Relaxed structures: Si3C4

The amount of N in Si3C4 was varied, by putting it in place of one C atom (site 6 of 8) in cells of 28 and 14 atoms. In each cell the atoms and the lattice relaxed.

Si3C4 (Imm2), relaxed in r2SCAN:
{"group": "Imm2", "cell": {"a": 2.941, "b": 3.004, "c": 31.088}, "sites": [["C", "2a", 0, 0, 0.0037], ["C", "2a", 0, 0, 0.1467], ["C", "2a", 0, 0, 0.2752], ["C", "2a", 0, 0, 0.4322], ["C", "2a", 0, 0, 0.5753], ["C", "2a", 0, 0, 0.7034], ["C", "2b", 0, 0.5, 0.1751], ["C", "2b", 0, 0.5, 0.9036], ["Si", "2a", 0, 0, 0.8673], ["Si", "2b", 0, 0.5, 0.0393], ["Si", "2b", 0, 0.5, 0.3104], ["Si", "2b", 0, 0.5, 0.468], ["Si", "2b", 0, 0.5, 0.6106], ["Si", "2b", 0, 0.5, 0.7391]]}

Si3C4 (Imm2), relaxed in PBEsol:
{"group": "Imm2", "cell": {"a": 2.919, "b": 2.996, "c": 31.199}, "sites": [["C", "2a", 0, 0, 0.175], ["C", "2a", 0, 0, 0.9042], ["C", "2b", 0, 0.5, 0.0038], ["C", "2b", 0, 0.5, 0.1473], ["C", "2b", 0, 0.5, 0.275], ["C", "2b", 0, 0.5, 0.4319], ["C", "2b", 0, 0.5, 0.5756], ["C", "2b", 0, 0.5, 0.7028], ["Si", "2a", 0, 0, 0.0394], ["Si", "2a", 0, 0, 0.3099], ["Si", "2a", 0, 0, 0.468], ["Si", "2a", 0, 0, 0.6108], ["Si", "2a", 0, 0, 0.7387], ["Si", "2b", 0, 0.5, 0.8676]]}

Si3C4 (Imm2), relaxed in HSE06:
{"group": "Imm2", "cell": {"a": 2.927, "b": 2.989, "c": 31.075}, "sites": [["C", "2a", 0, 0, 0.0037], ["C", "2a", 0, 0, 0.1471], ["C", "2a", 0, 0, 0.2751], ["C", "2a", 0, 0, 0.4319], ["C", "2a", 0, 0, 0.5754], ["C", "2a", 0, 0, 0.7031], ["C", "2b", 0, 0.5, 0.1751], ["C", "2b", 0, 0.5, 0.9039], ["Si", "2a", 0, 0, 0.8674], ["Si", "2b", 0, 0.5, 0.0393], ["Si", "2b", 0, 0.5, 0.3103], ["Si", "2b", 0, 0.5, 0.4679], ["Si", "2b", 0, 0.5, 0.6108], ["Si", "2b", 0, 0.5, 0.739]]}

N substituting for C (site 6 of 8) in Si3C4 (Imm2), 6.25% N, relaxed in r2SCAN:
28
Lattice="-2.9761 2.9144 0 -2.9763 -2.9145 0 1.4881 1.4572 15.6822" pbc="T T T"
Si -2.974 -1.457 0.993
Si -2.978 1.457 0.993
C -1.488 -1.457 2.119
C -1.488 1.457 2.095
C -4.464 -0.033 2.991
C -1.488 0.033 2.991
Si -2.976 0 4.147
Si 0 0 4.147
Si -3.045 -1.457 5.911
Si -2.908 1.457 5.911
C -1.488 -1.457 7.037
N -1.488 1.457 7.223
Si -1.488 -0.023 8.213
Si -1.488 2.937 8.213
C -2.976 0 9.318
C 0 0 9.318
C -2.973 1.457 10.203
C -0.003 1.457 10.203
C -1.488 -1.457 11.079
C -1.488 1.457 11.08
Si -1.488 0 12.216
Si -1.488 2.914 12.216
C -2.976 0 13.312
C 0 0 13.314
Si -2.976 1.456 14.445
Si 0 1.459 14.445
C -1.488 -1.457 15.55
C -1.488 1.457 15.55

N substituting for C (site 6 of 8) in Si3C4 (Imm2), 6.25% N, relaxed in PBEsol:
28
Lattice="-2.9687 2.8972 0 -2.9686 -2.8971 0 1.4843 1.4485 15.7295" pbc="T T T"
Si -2.966 -1.449 0.997
Si -2.971 1.449 0.997
C -1.484 -1.449 2.141
C -1.484 1.449 2.113
C -4.453 -0.033 2.986
C -1.484 0.033 2.986
Si -2.969 0 4.154
Si 0 0 4.154
Si -3.038 -1.448 5.944
Si -2.9 1.448 5.944
C -1.484 -1.449 7.055
N -1.484 1.449 7.243
Si -1.484 -0.026 8.247
Si -1.484 2.923 8.247
C -2.969 0 9.364
C 0 0 9.364
C -2.965 1.448 10.234
C -0.003 1.449 10.234
C -1.484 -1.449 11.095
C -1.484 1.449 11.095
Si -1.484 0 12.247
Si -1.485 2.897 12.247
C -2.969 0 13.345
C 0 0 13.348
Si -2.968 1.447 14.485
Si 0 1.45 14.485
C -1.484 -1.449 15.595
C -1.484 1.449 15.595

N substituting for C (site 6 of 8) in Si3C4 (Imm2), 6.25% N, relaxed in HSE06:
28
Lattice="-2.9622 2.8993 0 -2.9622 -2.8993 0 1.4811 1.4496 15.6747" pbc="T T T"
Si -2.959 -1.45 0.997
Si -2.965 1.45 0.997
C -1.481 -1.45 2.13
C -1.481 1.45 2.103
C -4.443 -0.033 2.982
C -1.481 0.033 2.982
Si -2.962 0 4.141
Si 0 0 4.141
Si -3.028 -1.45 5.915
Si -2.896 1.45 5.915
C -1.481 -1.45 7.035
N -1.481 1.45 7.217
Si -1.481 -0.022 8.211
Si -1.481 2.922 8.211
C -2.962 0 9.324
C 0 0 9.324
C -2.96 1.449 10.197
C -0.002 1.45 10.197
C -1.481 -1.45 11.062
C -1.481 1.45 11.062
Si -1.481 0 12.206
Si -1.481 2.899 12.206
C -2.962 0 13.302
C 0 0 13.304
Si -2.962 1.448 14.438
Si 0 1.451 14.438
C -1.481 -1.45 15.543
C -1.481 1.45 15.543

N substituting for C (site 6 of 8) in Si3C4 (Imm2), 12.5% N, relaxed in r2SCAN:
14
Lattice="0 -2.8826 0 -3.0068 0 0 1.5034 -1.4413 -15.7269" pbc="T T T"
Si 1.382 -2.875 -14.708
C -0.121 -2.875 -13.595
C -0.121 -1.434 -12.721
Si -1.625 -1.434 -11.48
Si -0.121 -2.875 -10.151
N -0.121 -2.875 -8.42
Si -0.121 -1.434 -7.451
C -1.625 -1.434 -6.346
C -1.625 -2.875 -5.466
C -0.121 -2.875 -4.582
Si -0.121 -1.434 -3.443
C -1.625 -1.434 -2.355
Si -1.625 -2.875 -1.214
C -0.121 -2.875 -0.118

N substituting for C (site 6 of 8) in Si3C4 (Imm2), 12.5% N, relaxed in PBEsol:
14
Lattice="0 -2.8721 0 -3.0026 0 0 1.5013 -1.4361 -15.7522" pbc="T T T"
Si 1.38 -2.864 -14.728
C -0.121 -2.864 -13.601
C -0.121 -1.428 -12.753
Si -1.623 -1.428 -11.505
Si -0.121 -2.864 -10.17
N -0.121 -2.864 -8.435
Si -0.121 -1.428 -7.454
C -1.623 -1.428 -6.339
C -1.623 -2.864 -5.472
C -0.121 -2.864 -4.606
Si -0.121 -1.428 -3.454
C -1.623 -1.428 -2.363
Si -1.623 -2.864 -1.217
C -0.121 -2.864 -0.118

N substituting for C (site 6 of 8) in Si3C4 (Imm2), 12.5% N, relaxed in HSE06:
14
Lattice="0 -2.8693 0 -2.9975 0 0 1.4988 -1.4347 -15.7195" pbc="T T T"
Si 1.378 -2.862 -14.699
C -0.121 -2.862 -13.582
C -0.121 -1.427 -12.722
Si -1.62 -1.427 -11.49
Si -0.121 -2.862 -10.138
N -0.121 -2.862 -8.413
Si -0.121 -1.427 -7.439
C -1.62 -1.427 -6.33
C -1.62 -2.862 -5.461
C -0.121 -2.862 -4.591
Si -0.121 -1.427 -3.445
C -1.62 -1.427 -2.358
Si -1.62 -2.862 -1.214
C -0.121 -2.862 -0.12
